Relaxed structures: Zr4ZnN3

In Zr4ZnN3, one Zn atom in 6 was replaced by Mg or Ni. All runs used one cell of 48 atoms, in which the atoms and the lattice relaxed.

Zr4ZnN3 (P63/mmc), relaxed in r2SCAN:
{"group": "P6_3/mmc", "cell": {"a": 3.26, "c": 24.549}, "sites": [["N", "2a", 0, 0, 0], ["N", "4f", "1/3", "2/3", 0.6075], ["Zn", "2c", "1/3", "2/3", 0.25], ["Zr", "4e", 0, 0, 0.1584], ["Zr", "4f", "1/3", "2/3", 0.0553]]}

Zr4ZnN3 (P63/mmc), relaxed in PBEsol:
{"group": "P6_3/mmc", "cell": {"a": 3.236, "c": 24.342}, "sites": [["N", "2a", 0, 0, 0], ["N", "4f", "1/3", "2/3", 0.6081], ["Zn", "2c", "1/3", "2/3", 0.25], ["Zr", "4e", 0, 0, 0.1581], ["Zr", "4f", "1/3", "2/3", 0.055]]}

Zr4ZnN3 (P63/mmc), relaxed in r2SCAN+rVV10:
{"group": "P6_3/mmc", "cell": {"a": 3.253, "c": 24.477}, "sites": [["N", "2a", 0, 0, 0], ["N", "4f", "1/3", "2/3", 0.6076], ["Zn", "2c", "1/3", "2/3", 0.25], ["Zr", "4e", 0, 0, 0.1587], ["Zr", "4f", "1/3", "2/3", 0.0553]]}

Zr4ZnN3 (P63/mmc), relaxed in HSE06:
{"group": "P6_3/mmc", "cell": {"a": 3.246, "c": 24.614}, "sites": [["N", "2a", 0, 0, 0], ["N", "4f", "1/3", "2/3", 0.6066], ["Zn", "2c", "1/3", "2/3", 0.25], ["Zr", "4e", 0, 0, 0.1567], ["Zr", "4f", "1/3", "2/3", 0.0548]]}

Mg substituting for Zn in Zr4ZnN3 (P63/mmc), 1 in 6, relaxed in r2SCAN:
{"group": "P-62m", "cell": {"a": 5.643, "c": 24.841}, "sites": [["Mg", "1b", 0, 0, 0.5], ["N", "2e", 0, 0, 0.1409], ["N", "4h", "1/3", "2/3", 0.1409], ["N", "6i", 0, 0.3335, 0.2473], ["N", "6i", 0, 0.6685, 0.3532], ["Zn", "2d", "1/3", "2/3", 0.5], ["Zn", "3f", 0, 0.6667, 0], ["Zr", "2e", 0, 0, 0.3019], ["Zr", "4h", "1/3", "2/3", 0.3018], ["Zr", "6i", 0, 0.3333, 0.0906], ["Zr", "6i", 0, 0.338, 0.4037], ["Zr", "6i", 0, 0.6667, 0.1925]]}

Mg substituting for Zn in Zr4ZnN3 (P63/mmc), 1 in 6, relaxed in PBEsol:
{"group": "P-62m", "cell": {"a": 5.602, "c": 24.63}, "sites": [["Mg", "1b", 0, 0, 0.5], ["N", "2e", 0, 0, 0.1403], ["N", "4h", "1/3", "2/3", 0.1403], ["N", "6i", 0, 0.3317, 0.3538], ["N", "6i", 0, 0.6665, 0.2472], ["Zn", "2d", "1/3", "2/3", 0.5], ["Zn", "3f", 0, 0.3332, 0], ["Zr", "2e", 0, 0, 0.3016], ["Zr", "4h", "1/3", "2/3", 0.3015], ["Zr", "6i", 0, 0.3333, 0.1928], ["Zr", "6i", 0, 0.662, 0.4034], ["Zr", "6i", 0, 0.6667, 0.0909]]}

Mg substituting for Zn in Zr4ZnN3 (P63/mmc), 1 in 6, relaxed in r2SCAN+rVV10:
{"group": "P-62m", "cell": {"a": 5.63, "c": 24.768}, "sites": [["Mg", "1b", 0, 0, 0.5], ["N", "2e", 0, 0, 0.1408], ["N", "4h", "1/3", "2/3", 0.1408], ["N", "6i", 0, 0.3335, 0.2472], ["N", "6i", 0, 0.6685, 0.3534], ["Zn", "2d", "1/3", "2/3", 0.5], ["Zn", "3f", 0, 0.6668, 0], ["Zr", "2e", 0, 0, 0.3019], ["Zr", "4h", "1/3", "2/3", 0.3018], ["Zr", "6i", 0, 0.3333, 0.0903], ["Zr", "6i", 0, 0.3381, 0.404], ["Zr", "6i", 0, 0.6667, 0.1925]]}

Mg substituting for Zn in Zr4ZnN3 (P63/mmc), 1 in 6, relaxed in HSE06:
{"group": "P-62m", "cell": {"a": 5.621, "c": 24.861}, "sites": [["Mg", "1b", 0, 0, 0.5], ["N", "2e", 0, 0, 0.1418], ["N", "4h", "1/3", "2/3", 0.1418], ["N", "6i", 0, 0.3335, 0.2475], ["N", "6i", 0, 0.6679, 0.3528], ["Zn", "2d", "1/3", "2/3", 0.5], ["Zn", "3f", 0, 0.6667, 0], ["Zr", "2e", 0, 0, 0.3017], ["Zr", "4h", "1/3", "2/3", 0.3017], ["Zr", "6i", 0, 0.3333, 0.0923], ["Zr", "6i", 0, 0.3365, 0.4025], ["Zr", "6i", 0, 0.6666, 0.1932]]}

Ni substituting for Zn in Zr4ZnN3 (P63/mmc), 1 in 6, relaxed in r2SCAN:
{"group": "P-62m", "cell": {"a": 5.64, "c": 24.43}, "sites": [["N", "2e", 0, 0, 0.1432], ["N", "4h", "1/3", "2/3", 0.1431], ["N", "6i", 0, 0.3335, 0.2516], ["N", "6i", 0, 0.6643, 0.3593], ["Ni", "1b", 0, 0, 0.5], ["Zn", "2d", "1/3", "2/3", 0.5], ["Zn", "3f", 0, 0.6665, 0], ["Zr", "2e", 0, 0, 0.3067], ["Zr", "4h", "1/3", "2/3", 0.3067], ["Zr", "6i", 0, 0.3284, 0.4116], ["Zr", "6i", 0, 0.3334, 0.092], ["Zr", "6i", 0, 0.6666, 0.1958]]}

Ni substituting for Zn in Zr4ZnN3 (P63/mmc), 1 in 6, relaxed in PBEsol:
{"group": "P-62m", "cell": {"a": 5.598, "c": 24.227}, "sites": [["N", "2e", 0, 0, 0.3573], ["N", "4h", "1/3", "2/3", 0.3574], ["N", "6i", 0, 0.3333, 0.2484], ["N", "6i", 0, 0.6643, 0.1401], ["Ni", "1a", 0, 0, 0], ["Zn", "2c", "1/3", "2/3", 0], ["Zn", "3g", 0, 0.6667, 0.5], ["Zr", "2e", 0, 0, 0.1935], ["Zr", "4h", "1/3", "2/3", 0.1935], ["Zr", "6i", 0, 0.329, 0.0887], ["Zr", "6i", 0, 0.3334, 0.4077], ["Zr", "6i", 0, 0.6666, 0.3039]]}

Ni substituting for Zn in Zr4ZnN3 (P63/mmc), 1 in 6, relaxed in r2SCAN+rVV10:
{"group": "P-62m", "cell": {"a": 5.627, "c": 24.357}, "sites": [["N", "2e", 0, 0, 0.3569], ["N", "4h", "1/3", "2/3", 0.357], ["N", "6i", 0, 0.3335, 0.2484], ["N", "6i", 0, 0.6643, 0.1405], ["Ni", "1a", 0, 0, 0], ["Zn", "2c", "1/3", "2/3", 0], ["Zn", "3g", 0, 0.6665, 0.5], ["Zr", "2e", 0, 0, 0.1933], ["Zr", "4h", "1/3", "2/3", 0.1933], ["Zr", "6i", 0, 0.3285, 0.0881], ["Zr", "6i", 0, 0.3334, 0.4082], ["Zr", "6i", 0, 0.6666, 0.3042]]}

Ni substituting for Zn in Zr4ZnN3 (P63/mmc), 1 in 6, relaxed in HSE06:
{"group": "P-62m", "cell": {"a": 5.613, "c": 24.501}, "sites": [["N", "2e", 0, 0, 0.3558], ["N", "4h", "1/3", "2/3", 0.356], ["N", "6i", 0, 0.3337, 0.2484], ["N", "6i", 0, 0.6642, 0.1416], ["Ni", "1a", 0, 0, 0], ["Zn", "2c", "1/3", "2/3", 0], ["Zn", "3g", 0, 0.6664, 0.5], ["Zr", "2e", 0, 0, 0.1936], ["Zr", "4h", "1/3", "2/3", 0.1937], ["Zr", "6i", 0, 0.3289, 0.0901], ["Zr", "6i", 0, 0.3334, 0.4063], ["Zr", "6i", 0, 0.6666, 0.3038]]}
